Computed properties of Ba2Au2Ag2SnGe3 (C2)

This crystal was modelled from BaAuAgGe2 (I-4m2) by replacing 25% of the Ge by Sn in an ordered pattern.

Method
The geometry is from PBEsol (420 eV cutoff) under symmetry constraints. Values from the hybrid HISS+SOC, the machine-learned potential PET-OMat-S and r2SCAN follow a separate relaxation.

Computing times, on virtual CPUs of a shared AMD EPYC server
Method | k-points | One run
PBEsol | 6×6×5 | 2.1 min on 1 CPU
r2SCAN | 6×6×5 | 2.1 min on 1 CPU
HISS+SOC | 6×6×5 | 8.6 min on 16 CPUs
PET-OMat-S | n/a | under 1 s on 1 CPU
One run is the wall time to compute the 10-atom cell from scratch, at fixed geometry with those k-points, plus any analysis of its bands, orbitals and charges, which differs between methods.

HISS+SOC tends to make a metal's bands too wide and its moments too large, so a GGA is often nearer to measurement. HISS is a doubly range-separated hybrid on PBE, with exact exchange only at middle range. The density of states is a broadened average over interpolated bands, and can be 20% or more from the value at the Fermi level itself.

Structure
The crystal is monoclinic (C2). Its primitive cell in extended XYZ format, in Å:
10
Lattice="-2.3204 -2.328 -5.3471 2.3204 2.328 -5.3471 4.6252 -4.6404 0" pbc="T T T"
Sn 0 0 -6.803
Ge 2.313 -2.32 -1.137
Ge 2.313 -2.32 -9.29
Ge 0 0 -4.021
Ag 0.186 -2.294 -2.707
Ag 4.439 -2.346 -2.707
Ba 0 0 -10.612
Ba 2.313 -2.32 -5.43
Au 2.282 -0.198 -2.708
Au 2.343 -4.443 -2.708

Properties
Property | PBEsol | HISS+SOC | PET-OMat-S | r2SCAN
Formation energy (eV/atom) | −0.485 | n/a | −0.448 | −0.470
Volume per atom (Å³) | 23.03 | 23.56 | 24.57 | 23.82
Bulk modulus (GPa) | 69 | n/a | 56 | 66
Density of states within 0.4 eV of E_F (states/eV per atom) | 0.37 | 0.29 | n/a | 0.35
Shear modulus (GPa) | 34 | n/a | 25 | 33
Debye temperature from elasticity (K) | 228 | n/a | 199 | 227

It has no band gap in PBEsol. It has none in HISS+SOC either.

Stability
At 0 K, PBEsol finds no imaginary vibration at the zone centre.